Relaxed structures: WPt2Cu

In WPt2Cu, a fraction x of the Cu atoms was replaced by Co. Every composition used one cell of 12 atoms with 3 of these sites, and the atoms and the lattice relaxed.

WPt2Cu (Cmmm), relaxed in HSE06:
{"group": "Cmmm", "cell": {"a": 3.93, "b": 3.936, "c": 7.429}, "sites": [["Cu", "2d", 0, 0, 0.5], ["Pt", "4l", 0, 0.5, 0.2533], ["W", "2a", 0, 0, 0]]}

WPt2Cu (Cmmm), relaxed in HISS:
{"group": "Cmmm", "cell": {"a": 3.917, "b": 3.922, "c": 7.415}, "sites": [["Cu", "2d", 0, 0, 0.5], ["Pt", "4l", 0, 0.5, 0.2532], ["W", "2a", 0, 0, 0]]}

W3Pt6CoCu2 (Cmmm), spin-polarized, relaxed in PBEsol:
{"group": "Cmmm", "cell": {"a": 3.884, "b": 11.655, "c": 7.507}, "sites": [["Co", "2d", 0, 0, 0.5], ["Cu", "4j", 0, 0.334, 0.5], ["Pt", "4l", 0, 0.5, 0.2578], ["Pt", "8n", 0, 0.1655, 0.2566], ["W", "2a", 0, 0, 0], ["W", "4i", 0, 0.3334, 0]]}

W3Pt6CoCu2 (Cmmm), spin-polarized, relaxed in HSE06:
{"group": "Cmmm", "cell": {"a": 3.928, "b": 11.774, "c": 7.486}, "sites": [["Co", "2d", 0, 0, 0.5], ["Cu", "4j", 0, 0.3316, 0.5], ["Pt", "4l", 0, 0.5, 0.2543], ["Pt", "8n", 0, 0.1664, 0.2526], ["W", "2a", 0, 0, 0], ["W", "4i", 0, 0.3337, 0]]}

W3Pt6CoCu2 (Cmmm), spin-polarized, relaxed in HISS:
{"group": "Cmmm", "cell": {"a": 3.92, "b": 11.75, "c": 7.457}, "sites": [["Co", "2d", 0, 0, 0.5], ["Cu", "4j", 0, 0.3315, 0.5], ["Pt", "4l", 0, 0.5, 0.2534], ["Pt", "8n", 0, 0.1665, 0.2522], ["W", "2a", 0, 0, 0], ["W", "4i", 0, 0.3336, 0]]}

W3Pt6Co2Cu (Cmmm), spin-polarized, relaxed in PBEsol:
{"group": "Cmmm", "cell": {"a": 3.852, "b": 11.585, "c": 7.595}, "sites": [["Co", "4j", 0, 0.3246, 0.5], ["Cu", "2d", 0, 0, 0.5], ["Pt", "4l", 0, 0.5, 0.2593], ["Pt", "8n", 0, 0.1674, 0.2566], ["W", "2a", 0, 0, 0], ["W", "4i", 0, 0.3337, 0]]}

WPt2Co (Cmmm), spin-polarized, relaxed in r2SCAN:
{"group": "Cmmm", "cell": {"a": 3.849, "b": 3.853, "c": 7.779}, "sites": [["Co", "2d", 0, 0, 0.5], ["Pt", "4l", 0, 0.5, 0.2558], ["W", "2a", 0, 0, 0]]}

WPt2Co (Cmmm), spin-polarized, relaxed in PBEsol:
{"group": "Cmmm", "cell": {"a": 3.829, "b": 3.834, "c": 7.656}, "sites": [["Co", "2d", 0, 0, 0.5], ["Pt", "4l", 0, 0.5, 0.2596], ["W", "2a", 0, 0, 0]]}

WPt2Co (Cmmm), spin-polarized, relaxed in HSE06:
{"group": "Cmmm", "cell": {"a": 3.874, "b": 3.878, "c": 7.811}, "sites": [["Co", "2d", 0, 0, 0.5], ["Pt", "4l", 0, 0.5, 0.2496], ["W", "2a", 0, 0, 0]]}

WPt2Co (Cmmm), spin-polarized, relaxed in HISS:
{"group": "Cmmm", "cell": {"a": 3.862, "b": 3.872, "c": 7.808}, "sites": [["Co", "2d", 0, 0, 0.5], ["Pt", "4l", 0, 0.5, 0.2489], ["W", "2a", 0, 0, 0]]}
